Relaxed structures: CsTaS3

Superlattices of CsTaS3 and CsTaSe3 were built with (0001) interfaces. Each has n planes of S and then n of Se, and n was varied. Indices refer to the conventional cell of the ordered crystal (P63mc). Each stands free: its atoms and lattice relaxed, so the two kinds of layer share one in-plane lattice. The two pure crystals are given unstrained, in the same structure.

Cs2Ta2Se3S3 (P3m1), 1 + 1 superlattice, relaxed in PBEsol (VASP):
{"group": "P3m1", "cell": {"a": 7.404, "c": 5.998}, "sites": [["Cs", "1a", 0, 0, 0.7457], ["Cs", "1c", "2/3", "1/3", 0.2454], ["S", "3d", 0.0272, 0.5136, 0.7507], ["Se", "3d", 0.1696, 0.3393, 0.2487], ["Ta", "1b", "1/3", "2/3", 0.0351], ["Ta", "1b", "1/3", "2/3", 0.5432]]}

Cs2Ta2Se3S3 (P3m1), 2 + 2 superlattice, relaxed in r2SCAN (VASP):
{"group": "P3m1", "cell": {"a": 7.569, "c": 12.222}, "sites": [["Cs", "1a", 0, 0, 0.3833], ["Cs", "1a", 0, 0, 0.8631], ["Cs", "1c", "2/3", "1/3", 0.1113], ["Cs", "1c", "2/3", "1/3", 0.6334], ["S", "3d", 0.0333, 0.5167, 0.8729], ["S", "3d", 0.1832, 0.3663, 0.6255], ["Se", "3d", 0.0133, 0.5067, 0.3748], ["Se", "3d", 0.1736, 0.3471, 0.1222], ["Ta", "1b", "1/3", "2/3", 0.019], ["Ta", "1b", "1/3", "2/3", 0.2721], ["Ta", "1b", "1/3", "2/3", 0.5259], ["Ta", "1b", "1/3", "2/3", 0.7728]]}

Cs2Ta2Se3S3 (P3m1), 2 + 2 superlattice, relaxed in PBEsol (VASP):
{"group": "P3m1", "cell": {"a": 7.393, "c": 11.974}, "sites": [["Cs", "1a", 0, 0, 0.3853], ["Cs", "1a", 0, 0, 0.8625], ["Cs", "1c", "2/3", "1/3", 0.1101], ["Cs", "1c", "2/3", "1/3", 0.6353], ["S", "3d", 0.0266, 0.5133, 0.8743], ["S", "3d", 0.1798, 0.3595, 0.6264], ["Se", "3d", 0.0053, 0.5027, 0.3756], ["Se", "3d", 0.1696, 0.3393, 0.1237], ["Ta", "1b", "1/3", "2/3", 0.0152], ["Ta", "1b", "1/3", "2/3", 0.2682], ["Ta", "1b", "1/3", "2/3", 0.5219], ["Ta", "1b", "1/3", "2/3", 0.769]]}
